Relaxed structures: VNbO4

Films of VNbO4 with (001) faces were cut to different thicknesses. Each has the bulk's composition, and bare surfaces. Indices refer to the conventional cell of the ordered crystal (C2/m). The in-plane lattice was held at the bulk's, and all atoms relaxed.

VNbO4 (C2/m), spin-polarized, relaxed in HSE06:
{"group": "C2/m", "cell": {"a": 12.553, "b": 3.815, "c": 6.675, "beta": 107.67}, "sites": [["Nb", "4i", 0.1029, 0, 0.2286], ["O", "4i", 0.0529, 0, 0.8625], ["O", "4i", 0.136, 0.5, 0.2037], ["O", "4i", 0.1392, 0, 0.5089], ["O", "4i", 0.2449, 0.5, 0.8586], ["V", "4i", 0.1998, 0, 0.8119]]}

The (001) surface of VNbO4 (C2/m), 6.2 Å film, spin-polarized, relaxed in HSE06:
12
Lattice="6.5604 0.0368 0 -1.1293 3.6433 0 0 0 17.5051" pbc="T T F"
O 2.755 0.854 6.431
O 4.58 3.416 6.49
O 0.665 2.203 6.735
V 2.713 2.838 6.745
Nb 0.813 0.252 7.074
O 2.757 2.851 8.651
O 0.749 0.232 8.854
Nb 2.693 2.831 10.431
V 0.792 0.245 10.761
O 2.84 0.88 10.77
O 4.356 3.347 11.015
O 0.75 2.229 11.074

The (001) surface of VNbO4 (C2/m), 6.2 Å film, spin-polarized, relaxed in PBEsol:
12
Lattice="6.499 -0.0004 0 -1.1395 3.6764 0 0 0 17.5051" pbc="T T F"
O 2.786 0.864 6.527
O 4.463 3.398 6.532
O 0.652 2.217 6.673
V 2.647 2.835 6.807
Nb 0.809 0.251 7.05
O 2.682 2.846 8.649
O 0.773 0.239 8.856
Nb 2.645 2.835 10.455
V 0.807 0.25 10.698
O 2.802 0.869 10.832
O 0.669 2.222 10.978
O 4.351 3.364 10.974

The (001) surface of VNbO4 (C2/m), 6.2 Å film, spin-polarized, relaxed in r2SCAN:
12
Lattice="6.5905 0.0439 0 -1.1305 3.6474 0 0 0 17.5051" pbc="T T F"
O 2.803 0.869 6.437
O 4.615 3.429 6.5
O 0.687 2.212 6.716
V 2.743 2.849 6.751
Nb 0.829 0.257 7.07
O 2.745 2.85 8.633
O 0.78 0.242 8.872
Nb 2.695 2.834 10.436
V 0.782 0.242 10.754
O 2.837 0.879 10.789
O 4.369 3.353 11.005
O 0.721 2.222 11.068

The (001) surface of VNbO4 (C2/m), 12.5 Å film, spin-polarized, relaxed in HSE06:
24
Lattice="6.5604 0.0368 0 -1.1293 3.6433 0 0 0 23.7373" pbc="T T F"
O 2.773 0.86 6.389
O 4.584 3.417 6.399
O 0.679 2.207 6.666
V 2.731 2.843 6.705
Nb 0.818 0.253 6.987
O 2.802 2.865 8.618
O 0.72 0.223 8.761
Nb 2.718 2.839 10.406
O 2.84 0.88 10.581
V 0.839 0.26 10.683
O 0.724 2.221 10.969
O 4.406 3.362 10.988
O 2.604 2.804 12.749
O 0.855 0.265 12.768
V 0.74 2.226 13.055
O 5.3 1.643 13.156
Nb 4.292 3.327 13.332
O 0.859 2.263 14.976
O 4.208 3.301 15.119
Nb 0.761 2.233 16.751
V 4.279 3.323 17.033
O 0.9 0.279 17.071
O 5.366 1.663 17.348
O 2.426 2.749 17.338

The (001) surface of VNbO4 (C2/m), 12.5 Å film, spin-polarized, relaxed in PBEsol:
24
Lattice="6.499 -0.0004 0 -1.1395 3.6764 0 0 0 23.7373" pbc="T T F"
O 4.454 3.395 6.519
O 2.79 0.865 6.558
O 0.662 2.22 6.686
V 2.657 2.838 6.84
Nb 0.804 0.249 7.053
O 2.725 2.859 8.644
O 0.73 0.226 8.847
Nb 2.657 2.838 10.481
O 2.8 0.868 10.645
V 0.867 0.269 10.73
O 0.635 2.212 10.94
O 4.388 3.375 11.007
O 2.522 2.797 12.73
O 0.915 0.284 12.797
V 0.683 2.226 13.008
O 5.249 1.627 13.092
Nb 4.253 3.333 13.256
O 0.82 2.269 14.891
O 4.185 3.312 15.093
Nb 0.746 2.246 16.685
V 4.252 3.333 16.897
O 0.888 0.275 17.051
O 5.259 1.63 17.179
O 2.455 2.776 17.218

The (001) surface of VNbO4 (C2/m), 12.5 Å film, spin-polarized, relaxed in r2SCAN:
24
Lattice="6.5905 0.0439 0 -1.1305 3.6474 0 0 0 23.7373" pbc="T T F"
O 2.823 0.875 6.407
O 4.625 3.432 6.41
O 0.707 2.218 6.667
V 2.759 2.854 6.729
Nb 0.833 0.258 6.995
O 2.813 2.871 8.602
O 0.735 0.228 8.793
Nb 2.74 2.848 10.421
O 2.856 0.885 10.589
V 0.851 0.264 10.688
O 0.721 2.222 10.961
O 4.44 3.375 10.999
O 2.609 2.808 12.738
O 0.868 0.269 12.776
V 0.738 2.228 13.05
O 5.323 1.65 13.149
Nb 4.309 3.334 13.317
O 0.853 2.263 14.944
O 4.236 3.312 15.135
Nb 0.756 2.233 16.742
V 4.29 3.328 17.008
O 0.882 0.273 17.07
O 5.356 1.66 17.33
O 2.424 2.75 17.327

The (001) surface of VNbO4 (C2/m), 18.7 Å film, spin-polarized, relaxed in HSE06:
36
Lattice="6.5604 0.0368 0 -1.1293 3.6433 0 0 0 29.9694" pbc="T T F"
O 2.78 0.862 6.323
O 4.592 3.42 6.336
O 0.686 2.209 6.603
V 2.738 2.845 6.639
Nb 0.825 0.256 6.924
O 2.81 2.868 8.552
O 0.729 0.226 8.699
Nb 2.726 2.842 10.338
O 2.85 0.883 10.514
V 0.851 0.264 10.621
O 0.735 2.225 10.911
O 4.416 3.365 10.921
O 0.87 0.27 12.709
O 2.614 2.807 12.676
V 0.757 2.231 13.004
O 5.318 1.648 13.099
Nb 4.304 3.331 13.256
O 0.894 2.274 14.931
O 4.19 3.295 15.038
Nb 0.78 2.239 16.714
O 0.896 0.278 16.87
V 4.327 3.338 16.965
O 5.343 1.656 17.261
O 2.47 2.762 17.294
O 0.668 2.204 19.048
O 4.349 3.345 19.059
V 5.362 1.662 19.348
O 3.363 1.042 19.456
Nb 2.358 2.727 19.631
O 5.484 1.7 21.271
O 2.274 2.702 21.418
Nb 5.388 1.67 23.045
V 2.346 2.724 23.331
O 4.398 3.36 23.366
O 3.433 1.064 23.646
O 0.492 2.149 23.634

The (001) surface of VNbO4 (C2/m), 18.7 Å film, spin-polarized, relaxed in PBEsol:
36
Lattice="6.499 -0.0004 0 -1.1395 3.6764 0 0 0 29.9694" pbc="T T F"
O 4.469 3.4 6.521
O 2.807 0.87 6.556
O 0.681 2.226 6.682
V 2.675 2.844 6.842
Nb 0.822 0.255 7.05
O 2.737 2.863 8.639
O 0.747 0.232 8.843
Nb 2.671 2.843 10.482
O 2.81 0.871 10.641
V 0.877 0.272 10.728
O 0.644 2.214 10.938
O 4.401 3.379 10.987
O 2.538 2.802 12.713
O 0.918 0.284 12.799
V 0.701 2.232 13.024
O 5.262 1.631 13.104
Nb 4.262 3.336 13.275
O 0.849 2.278 14.876
O 4.156 3.303 15.093
Nb 0.743 2.245 16.694
O 0.882 0.273 16.865
V 4.303 3.349 16.945
O 5.227 1.62 17.171
O 2.466 2.779 17.257
O 0.604 2.202 18.982
O 4.361 3.367 19.032
V 5.268 1.633 19.241
O 3.334 1.033 19.329
Nb 2.334 2.738 19.488
O 5.397 1.673 21.126
O 2.268 2.718 21.33
Nb 5.323 1.65 22.919
V 2.329 2.737 23.127
O 4.324 3.355 23.287
O 3.338 1.034 23.413
O 0.535 2.181 23.448

The (001) surface of VNbO4 (C2/m), 18.7 Å film, spin-polarized, relaxed in r2SCAN:
36
Lattice="6.5905 0.0439 0 -1.1305 3.6474 0 0 0 29.9694" pbc="T T F"
O 2.825 0.876 6.355
O 4.627 3.433 6.361
O 0.708 2.218 6.615
V 2.761 2.855 6.675
Nb 0.835 0.259 6.944
O 2.814 2.871 8.547
O 0.744 0.23 8.743
Nb 2.746 2.85 10.365
O 2.865 0.888 10.534
V 0.861 0.267 10.638
O 0.73 2.225 10.915
O 4.448 3.378 10.942
O 0.881 0.273 12.73
O 2.62 2.811 12.675
V 0.756 2.233 13.014
O 5.341 1.656 13.102
Nb 4.32 3.338 13.254
O 0.895 2.276 14.903
O 4.218 3.306 15.066
Nb 0.794 2.245 16.715
O 0.903 0.28 16.867
V 4.358 3.35 16.955
O 5.363 1.662 17.239
O 2.493 2.772 17.294
O 0.665 2.205 19.028
O 4.383 3.357 19.055
V 5.383 1.668 19.332
O 3.379 1.047 19.436
Nb 2.367 2.732 19.605
O 5.5 1.705 21.227
O 2.299 2.712 21.422
Nb 5.408 1.676 23.025
V 2.352 2.728 23.294
O 4.405 3.364 23.355
O 3.419 1.06 23.615
O 0.486 2.15 23.608
